Orthorhombic SrCaIr2Fe2Sn4 from first principles

SrCaIr2Fe2Sn4 was modelled from CaIrFeGe2 (I-4m2) by replacing 50% of the Ca by Sr in an ordered pattern, then replacing Ge by Sn.

The geometry is from r2SCAN (our DFT code, 500 eV cutoff) under symmetry constraints. Values from the hybrid HSE06 (our DFT code) and PBEsol (our DFT code) follow a separate relaxation.

Computing times, on virtual CPUs of a shared AMD EPYC server
Method | k-points | One run
r2SCAN (our DFT code) | 7×6×7 | 3.1 min on 4 CPUs
PBEsol (our DFT code) | 7×6×7 | 2.1 min on 2 CPUs
r2SCAN+rVV10 (our DFT code) | 7×6×7 | 3.5 min on 4 CPUs
MS-B86bl (VASP) | 7×6×7 | not given
HSE06 (our DFT code) | 7×6×7 | 4.1 min on 16 CPUs
PBEsol+DMFT (w2dynamics) | 6×6×6 | not given
One run is the wall time to compute the 10-atom cell from scratch, at fixed geometry with those k-points, plus any analysis of its bands, orbitals and charges, which differs between methods. DMFT's k-points and times are for primitive cells, which can have fewer atoms, and one run covers its bands and all the iterations of its loop.

A machine-learned potential finds that this structure, once disturbed, distorts and gains at least 58 meV per atom. r2SCAN tends to overstate a metal's moments. HSE06 tends to make a metal's bands too wide and its moments too large, so a GGA is often nearer to measurement. The density of states is a broadened average over interpolated bands, and can be 20% or more from the value at the Fermi level itself. Bulk SrCaIr2Fe2Sn4 was computed with parallel spins. At its relaxed geometry under PBEsol, the lower of two antiparallel starts ends about 40 meV per magnetic atom lower, so the moment, gap and stability given are not the ground state's. That test may not hold for r2SCAN, which finds much larger moments.

Property | Method and value
Formation energy (eV/atom) | r2SCAN gives −0.240, HSE06 gives −0.289, PBEsol gives −0.194
Spin moment per atom (μB) | r2SCAN gives 0.61, HSE06 gives 0.70, PBEsol gives 0.38
Volume per atom (Å³) | r2SCAN gives 22.20, HSE06 gives 22.33, PBEsol gives 21.22
Density of states at E_F (states/eV per atom) | r2SCAN gives 0.52, HSE06 gives 0.31, PBEsol gives 1.09

It has no band gap in r2SCAN. It has none in HSE06 either. Dynamical mean-field theory (PBEsol+DMFT in w2dynamics; U = 6.6 eV and J = 0.82 eV on Fe d) describes the paramagnet at 600 K. Such results depend on U and J. The paramagnet is a metal whose carriers scatter strongly off the large moments of Fe, so no mass enhancement is given. It has unscreened d moments of up to 2.0 μB.

At 0 K, r2SCAN finds it unstable in this magnetic order.

The crystal is orthorhombic (C222). Its primitive cell in POSCAR format:
SrCaIr2Fe2Sn4
1.0
4.2911 4.2911 0
4.3478 -4.3478 0
-2.1455 -2.1455 -5.9503
Sr Ca Fe Sn Ir
1 1 2 4 2
Direct
0 0 0
0.5 0.5 0
0.5 0.7297 0.5
0 0.2703 0.5
0.1179 0.5 0.2359
0.6305 0 0.2609
0.3695 0 0.7391
0.8821 0.5 0.7641
0 0.734 0.5
0.5 0.266 0.5